Relaxed structures: SnI2O6F2

In a sheet of SnI2O6F2, one O atom in 18 (site 1 of 3) was replaced by P or Cl. All runs used one cell of 33 atoms, in which the atoms and the in-plane lattice relaxed.

A sheet of SnI2O6F2, relaxed in HSE06:
33
Lattice="9.396 5.9178 0 -7.1479 5.9931 0 0 0 15.7666" pbc="T T F"
F 0.799 3.194 6.578
O 5.701 6.535 6.618
O -5.329 6.585 6.618
O 0.186 6.56 6.618
F 4.68 9.137 6.578
F -0.834 9.162 6.578
O -1.02 1.075 6.806
I -3.783 5.614 6.769
I 1.731 5.589 6.769
I 7.246 5.564 6.769
O -2.654 7.043 6.806
O 2.861 7.018 6.806
O -1.941 4.211 7.209
O 3.574 4.186 7.209
O 1.94 10.154 7.209
Sn 0.631 1.716 7.86
Sn -1.002 7.684 7.86
Sn 4.513 7.659 7.86
O -3.944 5.215 8.512
O 1.57 5.189 8.512
O 7.085 5.164 8.512
O 2.283 2.357 8.914
O 0.65 8.325 8.914
O 6.164 8.3 8.914
I -2.102 3.811 8.951
I 3.413 3.786 8.951
I 1.779 9.754 8.951
O -0.557 2.84 9.102
F -6.684 6.231 9.143
F -1.17 6.206 9.143
F 4.345 6.181 9.143
O -2.19 8.808 9.102
O 3.325 8.783 9.102

A sheet of SnI2O6F2, relaxed in PBEsol:
33
Lattice="9.4041 5.8374 0 -7.1189 5.8558 0 0 0 15.7666" pbc="T T F"
F 0.823 3.19 6.558
O -5.34 6.41 6.579
O 0.168 6.404 6.579
O 5.675 6.398 6.579
F -0.788 9.039 6.558
F 4.72 9.033 6.558
I -3.74 5.467 6.749
I 1.767 5.461 6.749
I 7.275 5.455 6.749
O -1.037 1.115 6.792
O -2.648 6.965 6.792
O 2.86 6.959 6.792
O -1.92 4.126 7.188
O 3.588 4.12 7.188
O 1.977 9.97 7.188
Sn 0.636 1.686 7.86
Sn -0.975 7.535 7.86
Sn 4.533 7.529 7.86
O -3.927 5.101 8.533
O 1.581 5.095 8.533
O 7.089 5.089 8.533
O 2.309 2.256 8.929
O 0.698 8.106 8.929
O 6.206 8.1 8.929
I -2.106 3.76 8.971
I 3.402 3.754 8.971
I 1.79 9.604 8.971
O -0.506 2.818 9.141
O -2.118 8.667 9.141
O 3.39 8.661 9.141
F -6.67 6.038 9.162
F -1.162 6.031 9.162
F 4.345 6.025 9.162

A sheet of SnI2O6F2, relaxed in r2SCAN:
33
Lattice="9.3579 5.8924 0 -7.1256 5.9779 0 0 0 15.7666" pbc="T T F"
F 0.803 3.187 6.567
O -5.354 6.546 6.588
O 0.14 6.518 6.588
O 5.635 6.489 6.588
F -0.828 9.136 6.567
F 4.666 9.108 6.567
O -1.051 1.116 6.823
I 7.206 5.539 6.76
I -3.783 5.596 6.76
I 1.712 5.568 6.76
O 2.813 7.037 6.823
O -2.682 7.065 6.823
O -1.906 4.204 7.209
O 3.588 4.176 7.209
O 1.957 10.125 7.209
Sn 0.628 1.71 7.86
Sn 4.491 7.631 7.86
Sn -1.003 7.659 7.86
O 7.025 5.137 8.511
O -3.964 5.194 8.511
O 1.531 5.165 8.511
O 2.307 2.304 8.897
O 6.17 8.225 8.897
O 0.676 8.254 8.897
I -2.087 3.802 8.961
I 3.408 3.773 8.961
I 1.777 9.723 8.961
O -0.516 2.852 9.133
O -2.147 8.801 9.133
O 3.348 8.772 9.133
F -6.672 6.211 9.154
F -1.178 6.183 9.154
F 4.317 6.154 9.154

A sheet of SnI2O6F2, relaxed in r2SCAN+rVV10:
33
Lattice="9.31 5.8538 0 -7.0663 5.9027 0 0 0 15.7666" pbc="T T F"
F 0.807 3.17 6.56
O 0.135 6.437 6.574
O 5.593 6.421 6.574
O -5.324 6.454 6.574
F 4.658 9.04 6.56
F -0.801 9.056 6.56
I -3.741 5.522 6.747
I 1.718 5.506 6.747
I 7.177 5.489 6.747
O -1.061 1.125 6.834
O -2.668 7.012 6.834
O 2.791 6.995 6.834
O -1.873 4.168 7.219
O 3.586 4.151 7.219
O 1.978 10.038 7.219
Sn 0.628 1.694 7.86
Sn -0.98 7.581 7.86
Sn 4.479 7.564 7.86
O -3.938 5.124 8.502
O 1.52 5.107 8.502
O 6.979 5.091 8.502
O 2.316 2.263 8.886
O 0.708 8.15 8.886
O 6.167 8.134 8.886
I -2.07 3.769 8.974
I 3.388 3.753 8.974
I 1.781 9.639 8.974
O -0.487 2.838 9.147
O -2.095 8.724 9.147
O 3.364 8.708 9.147
F -6.618 6.122 9.16
F -1.159 6.106 9.16
F 4.3 6.089 9.16

A sheet of SnI2O6F2, relaxed in HISS:
33
Lattice="9.3275 5.8889 0 -7.0998 5.9702 0 0 0 15.7666" pbc="T T F"
F 0.79 3.176 6.581
O 0.188 6.533 6.642
O 5.663 6.506 6.642
O -5.288 6.56 6.642
F -0.834 9.119 6.581
F 4.642 9.092 6.581
O -1.016 1.055 6.837
I 7.189 5.534 6.768
I -3.762 5.589 6.768
I 1.713 5.562 6.768
O -2.64 6.999 6.837
O 2.836 6.971 6.837
O -1.924 4.215 7.231
O 3.552 4.188 7.231
O 1.928 10.131 7.231
Sn 0.626 1.709 7.86
Sn 4.478 7.624 7.86
Sn -0.998 7.652 7.86
O 1.552 5.145 8.489
O 7.028 5.118 8.489
O -3.924 5.172 8.489
O 2.268 2.362 8.884
O 0.644 8.305 8.884
O 6.12 8.278 8.884
I -2.085 3.799 8.952
I 3.391 3.771 8.952
I 1.767 9.714 8.952
O -0.559 2.827 9.078
F -6.637 6.211 9.139
F -1.161 6.184 9.139
F 4.314 6.157 9.139
O 3.292 8.743 9.078
O -2.183 8.77 9.078

P substituting for O (site 1 of 3) in a sheet of SnI2O6F2, 1 in 18, spin-polarized, relaxed in HSE06:
33
Lattice="9.4488 5.8687 0 -7.2893 6.107 0 0 0 15.7666" pbc="T T F"
F 0.739 3.241 6.54
O -5.447 6.796 6.456
F -0.88 9.156 6.515
O 0.133 6.508 6.637
F 4.657 9.125 6.56
I -3.947 5.746 6.713
O 5.705 6.556 6.65
O -1.057 1.091 6.792
I 1.705 5.577 6.783
I 7.232 5.555 6.771
O 2.816 7.023 6.836
O -2.744 7.119 6.78
O 1.819 10.187 7.145
O 3.643 4.196 7.159
O -2.128 4.347 7.34
Sn 0.664 1.698 7.786
Sn -1.055 7.701 7.812
Sn 4.479 7.679 7.867
O -4.281 5.405 8.423
O 1.574 5.131 8.513
O 7.106 5.128 8.504
O 2.433 2.294 8.812
I 3.535 3.736 8.885
O 0.596 8.334 8.858
I 1.709 9.784 8.885
F -6.8 6.232 9.028
O 6.095 8.314 8.997
O -2.195 8.901 9.036
I -2.391 4.016 9.1
O 3.265 8.837 9.058
F 4.322 6.206 9.151
F -1.274 6.272 9.167
P -0.322 2.894 9.828

P substituting for O (site 1 of 3) in a sheet of SnI2O6F2, 1 in 18, spin-polarized, relaxed in PBEsol:
33
Lattice="9.4161 5.7816 0 -7.2412 5.9792 0 0 0 15.7666" pbc="T T F"
O -5.455 6.62 6.415
F 0.773 3.224 6.466
F -0.849 9.04 6.503
F 4.679 8.995 6.535
O 0.091 6.344 6.61
O 5.639 6.376 6.615
I -3.903 5.59 6.705
O -1.081 1.12 6.76
I 1.714 5.436 6.773
I 7.23 5.415 6.75
O -2.748 7.048 6.776
O 2.782 6.949 6.861
O 1.856 10.013 7.128
O 3.612 4.137 7.155
O -2.106 4.294 7.315
Sn 0.655 1.668 7.764
Sn -1.042 7.558 7.819
Sn 4.489 7.535 7.874
O -4.28 5.278 8.442
O 1.53 4.996 8.547
O 7.09 5.025 8.526
O 2.449 2.186 8.842
I 3.501 3.7 8.924
O 0.637 8.118 8.872
I 1.714 9.636 8.908
O 6.162 8.092 8.977
I -2.376 3.966 9.113
F -6.81 6.093 9.08
O 3.324 8.712 9.104
O -2.12 8.786 9.081
F 4.305 6.043 9.186
F -1.299 6.129 9.225
P -0.165 3.047 9.739

P substituting for O (site 1 of 3) in a sheet of SnI2O6F2, 1 in 18, spin-polarized, relaxed in r2SCAN:
33
Lattice="9.3949 5.8391 0 -7.2667 6.1068 0 0 0 15.7666" pbc="T T F"
O -5.481 6.794 6.438
F 0.728 3.243 6.528
F -0.877 9.138 6.51
O 0.08 6.466 6.607
O 5.626 6.503 6.615
F 4.631 9.094 6.551
I -3.968 5.744 6.704
O -1.086 1.132 6.811
I 7.18 5.524 6.764
I 1.676 5.555 6.775
O -2.774 7.144 6.792
O 2.76 7.037 6.852
O 1.839 10.165 7.146
O 3.651 4.181 7.16
O -2.112 4.355 7.33
Sn 0.646 1.709 7.802
Sn -1.063 7.678 7.811
Sn 4.45 7.646 7.865
O -4.318 5.393 8.419
O 1.528 5.11 8.517
O 7.036 5.09 8.504
O 2.451 2.243 8.797
O 0.617 8.266 8.84
I 3.531 3.717 8.896
I 1.703 9.753 8.893
O 6.104 8.229 8.966
I -2.388 4.013 9.099
F -6.807 6.251 9.058
O 3.282 8.822 9.093
O -2.158 8.895 9.066
F 4.286 6.174 9.16
F -1.288 6.257 9.185
P -0.273 2.976 9.832

P substituting for O (site 1 of 3) in a sheet of SnI2O6F2, 1 in 18, spin-polarized, relaxed in r2SCAN+rVV10:
33
Lattice="9.3413 5.7997 0 -7.2018 6.0278 0 0 0 15.7666" pbc="T T F"
O -5.447 6.703 6.426
F 0.725 3.228 6.52
F 4.621 9.02 6.542
F -0.848 9.056 6.507
O 0.077 6.383 6.594
O 5.584 6.427 6.601
I -3.925 5.666 6.691
O -1.093 1.138 6.822
I 1.684 5.49 6.761
I 7.15 5.468 6.752
O -2.753 7.084 6.798
O 2.74 6.991 6.863
O 3.642 4.155 7.17
O 1.862 10.077 7.158
O -2.078 4.315 7.337
Sn 0.641 1.697 7.805
Sn -1.039 7.594 7.811
Sn 4.439 7.576 7.865
O -4.292 5.317 8.406
O 1.519 5.049 8.508
O 6.989 5.039 8.495
O 2.454 2.203 8.786
O 0.648 8.161 8.83
I 3.507 3.696 8.91
I 1.708 9.666 8.908
O 6.103 8.136 8.953
I -2.369 3.977 9.108
F -6.757 6.168 9.075
O -2.107 8.811 9.08
O 3.298 8.752 9.107
F 4.269 6.104 9.166
F -1.268 6.178 9.197
P -0.239 2.976 9.834

P substituting for O (site 1 of 3) in a sheet of SnI2O6F2, 1 in 18, spin-polarized, relaxed in HISS:
33
Lattice="9.3799 5.8357 0 -7.2418 6.0819 0 0 0 15.7666" pbc="T T F"
F 0.724 3.222 6.549
O -5.411 6.769 6.48
F -0.877 9.107 6.515
F 4.617 9.075 6.559
I -3.932 5.718 6.712
O 0.137 6.477 6.658
O 5.671 6.524 6.676
O -1.051 1.073 6.832
I 1.691 5.548 6.777
I 7.177 5.522 6.772
O -2.734 7.069 6.812
O 2.794 6.973 6.861
O 3.627 4.194 7.178
O 1.806 10.163 7.169
O -2.12 4.347 7.36
Sn 0.658 1.693 7.794
Sn -1.052 7.661 7.808
Sn 4.446 7.642 7.866
O -4.268 5.358 8.4
O 1.562 5.085 8.485
O 7.045 5.074 8.481
O 2.419 2.294 8.776
O 0.589 8.309 8.826
I 3.515 3.717 8.882
I 1.694 9.739 8.887
F -6.751 6.215 9.03
O 6.042 8.294 8.973
O 3.23 8.791 9.033
O -2.19 8.854 9.01
I -2.373 4.005 9.103
F 4.289 6.177 9.144
F -1.258 6.243 9.16
P -0.324 2.888 9.819

Cl substituting for O (site 1 of 3) in a sheet of SnI2O6F2, 1 in 18, spin-polarized, relaxed in PBEsol:
33
Lattice="9.4913 5.7956 0 -7.3315 6.0484 0 0 0 15.7666" pbc="T T F"
F 4.601 9.085 6.444
F -0.865 9.194 6.426
I -4.015 5.759 6.612
O 0.096 6.441 6.562
O 5.774 6.452 6.593
O -5.577 6.843 6.576
O 2.842 6.924 6.645
O -2.806 7.177 6.611
I 1.679 5.483 6.826
O -2.31 4.392 6.888
I 7.364 5.513 6.862
F 0.52 3.303 7.129
O 3.554 4.076 7.131
O -1.057 1.204 7.169
O 1.851 10.119 7.166
Sn 4.47 7.586 7.73
Sn -1.107 7.682 7.687
Sn 0.739 1.589 8.149
O -4.197 5.392 8.381
O 7.126 4.977 8.583
O 1.668 5.261 8.628
I -2.281 3.962 8.7
O 0.58 8.149 8.78
O 6.114 8.259 8.806
I 3.559 3.754 8.92
I 1.696 9.62 8.914
O 2.5 2.238 9.014
F 4.402 6.085 9.043
F -1.355 6.16 8.973
O 3.279 8.655 9.033
O -2.174 8.862 9.007
F -6.686 5.937 9.209
Cl -0.307 2.452 10.189
